Relaxed structures: PdNiSi2

Films of PdNiSi2 with (100) faces were cut to different thicknesses. Each has the bulk's composition, and bare surfaces. Indices refer to the conventional cell of the ordered crystal (Pmn21). The in-plane lattice was held at the bulk's, and all atoms relaxed.

The (100) surface of PdNiSi2 (Pmn21), 6.8 Å film, relaxed in PBEsol (VASP):
16
Lattice="5.3619 0 0 0 5.8214 0 0 0 18.083" pbc="T T F"
Pd 1.231 1.07 6.54
Si 0.403 3.33 6.583
Si 3.114 5.524 6.596
Ni 3.997 1.786 6.771
Si 2.294 2.455 8.129
Si 5 0.443 8.217
Pd 4.041 4.007 8.202
Ni 1.37 4.67 8.21
Pd 1.321 1.096 9.881
Ni 3.992 1.76 9.873
Si 0.362 3.354 9.866
Si 3.068 5.366 9.954
Ni 1.365 4.697 11.312
Si 4.959 0.419 11.5
Si 2.248 2.613 11.487
Pd 4.131 3.981 11.543
